Relaxed structures: NaCuBr2

In NaCuBr2, every Br atom was replaced by Cl or I. Each began in the structure of NaCuBr2, and the atoms and the lattice relaxed within its symmetry.

NaCuBr2 (R-3m), unstable to distortion according to a learned potential, relaxed in PBEsol (GPAW):
{"group": "R-3m", "cell": {"a": 3.944, "c": 19.404}, "sites": [["Br", "6c", 0, 0, 0.2388], ["Cu", "3b", 0, 0, 0.5], ["Na", "3a", 0, 0, 0]]}

NaCuBr2 (R-3m), unstable to distortion according to a learned potential, relaxed in LDA (VASP):
{"group": "R-3m", "cell": {"a": 3.868, "c": 19.09}, "sites": [["Br", "6c", 0, 0, 0.239], ["Cu", "3b", 0, 0, 0.5], ["Na", "3a", 0, 0, 0]]}

NaCuBr2 (R-3m), unstable to distortion according to a learned potential, relaxed in r2SCAN+rVV10 (VASP):
{"group": "R-3m", "cell": {"a": 3.954, "c": 19.367}, "sites": [["Br", "6c", 0, 0, 0.241], ["Cu", "3b", 0, 0, 0.5], ["Na", "3a", 0, 0, 0]]}

NaCuCl2 (R-3m), unstable to distortion according to a learned potential, relaxed in r2SCAN (VASP):
{"group": "R-3m", "cell": {"a": 3.776, "c": 18.275}, "sites": [["Cl", "6c", 0, 0, 0.2414], ["Cu", "3b", 0, 0, 0.5], ["Na", "3a", 0, 0, 0]]}

NaCuCl2 (R-3m), unstable to distortion according to a learned potential, relaxed in PBEsol (GPAW):
{"group": "R-3m", "cell": {"a": 3.756, "c": 18.108}, "sites": [["Cl", "6c", 0, 0, 0.2394], ["Cu", "3b", 0, 0, 0.5], ["Na", "3a", 0, 0, 0]]}

NaCuCl2 (R-3m), unstable to distortion according to a learned potential, relaxed in LDA (VASP):
{"group": "R-3m", "cell": {"a": 3.685, "c": 17.8}, "sites": [["Cl", "6c", 0, 0, 0.2396], ["Cu", "3b", 0, 0, 0.5], ["Na", "3a", 0, 0, 0]]}

NaCuCl2 (R-3m), unstable to distortion according to a learned potential, relaxed in r2SCAN+rVV10 (VASP):
{"group": "R-3m", "cell": {"a": 3.756, "c": 18.14}, "sites": [["Cl", "6c", 0, 0, 0.2416], ["Cu", "3b", 0, 0, 0.5], ["Na", "3a", 0, 0, 0]]}

NaCuI2 (R-3m), unstable to distortion according to a learned potential, relaxed in r2SCAN (VASP):
{"group": "R-3m", "cell": {"a": 4.248, "c": 21.446}, "sites": [["Cu", "3b", 0, 0, 0.5], ["I", "6c", 0, 0, 0.2395], ["Na", "3a", 0, 0, 0]]}

NaCuI2 (R-3m), unstable to distortion according to a learned potential, relaxed in PBEsol (GPAW):
{"group": "R-3m", "cell": {"a": 4.181, "c": 21.379}, "sites": [["Cu", "3b", 0, 0, 0.5], ["I", "6c", 0, 0, 0.2377], ["Na", "3a", 0, 0, 0]]}

NaCuI2 (R-3m), unstable to distortion according to a learned potential, relaxed in LDA (VASP):
{"group": "R-3m", "cell": {"a": 4.105, "c": 21.068}, "sites": [["Cu", "3b", 0, 0, 0.5], ["I", "6c", 0, 0, 0.2379], ["Na", "3a", 0, 0, 0]]}

NaCuI2 (R-3m), unstable to distortion according to a learned potential, relaxed in r2SCAN+rVV10 (VASP):
{"group": "R-3m", "cell": {"a": 4.221, "c": 21.256}, "sites": [["Cu", "3b", 0, 0, 0.5], ["I", "6c", 0, 0, 0.2399], ["Na", "3a", 0, 0, 0]]}

NaCuCl2 (R-3m), held on the lattice of NaCuBr2, relaxed in r2SCAN (VASP):
{"group": "R-3m", "cell": {"a": 3.979, "c": 19.514}, "sites": [["Cl", "6c", 0, 0, 0.2393], ["Cu", "3b", 0, 0, 0.5], ["Na", "3a", 0, 0, 0]]}

NaCuCl2 (R-3m), held on the lattice of NaCuBr2, relaxed in PBEsol (GPAW):
{"group": "R-3m", "cell": {"a": 3.944, "c": 19.403}, "sites": [["Cl", "6c", 0, 0, 0.2365], ["Cu", "3b", 0, 0, 0.5], ["Na", "3a", 0, 0, 0]]}

NaCuCl2 (R-3m), held on the lattice of NaCuBr2, relaxed in LDA (VASP):
{"group": "R-3m", "cell": {"a": 3.867, "c": 19.092}, "sites": [["Cl", "6c", 0, 0, 0.2362], ["Cu", "3b", 0, 0, 0.5], ["Na", "3a", 0, 0, 0]]}

NaCuCl2 (R-3m), held on the lattice of NaCuBr2, relaxed in r2SCAN+rVV10 (VASP):
{"group": "R-3m", "cell": {"a": 3.954, "c": 19.366}, "sites": [["Cl", "6c", 0, 0, 0.2394], ["Cu", "3b", 0, 0, 0.5], ["Na", "3a", 0, 0, 0]]}
